Relaxed structures: ScInAlN3

One point defect at a time was put into ScInAlN3: Al vacancy; In vacancy; N interstitial. The perfect cell has 24 atoms. Its lattice was held, and the atoms relaxed.

A neutral Al vacancy in ScInAlN3 (P3m1), 24-atom cell, spin-polarized, relaxed in PBEsol (VASP):
{"group": "P3m1", "cell": {"a": 6.244, "c": 7.612}, "sites": [["Al", "3d", 0.0043, 0.5022, 0.9928], ["In", "1c", "2/3", "1/3", 0.3435], ["In", "3d", 0.1637, 0.3273, 0.32], ["N", "1a", 0, 0, 0.5097], ["N", "1b", "1/3", "2/3", 0.1408], ["N", "1c", "2/3", "1/3", 0.8437], ["N", "3d", 0.0004, 0.5002, 0.5099], ["N", "3d", 0.1773, 0.3546, 0.8422], ["N", "3d", 0.3638, 0.1819, 0.1456], ["Sc", "1b", "1/3", "2/3", 0.666], ["Sc", "3d", 0.3267, 0.1633, 0.6898]]}

A neutral N interstitial in ScInAlN3 (P3m1), 24-atom cell, relaxed in PBEsol (VASP):
25
Lattice="6.2439 0 0 -3.122 5.4074 0 0 0 7.6115" pbc="T T T"
N 4.266 1.142 0.793
N 1.661 0.855 0.983
N 3.212 3.541 0.983
N 0.064 3.568 1.027
N 5.353 0.514 1.26
In -1.524 4.485 2.44
In 3.15 1.786 2.504
In 0.113 1.807 2.554
In 1.614 4.406 2.554
N -1.501 2.676 3.837
N 0.054 5.369 3.837
N 1.619 2.67 3.858
N -3.049 5.365 3.924
Sc 1.618 0.876 5.103
Sc 0.057 3.572 5.118
Sc 3.173 3.568 5.103
Sc 4.742 0.867 5.153
N 3.094 1.819 6.284
N 0.038 1.782 6.414
N -1.49 4.465 6.395
N 1.598 4.483 6.414
Al 1.605 2.678 7.536
Al -1.53 2.764 7.481
Al -2.927 5.295 7.493
Al -0.037 5.35 7.481
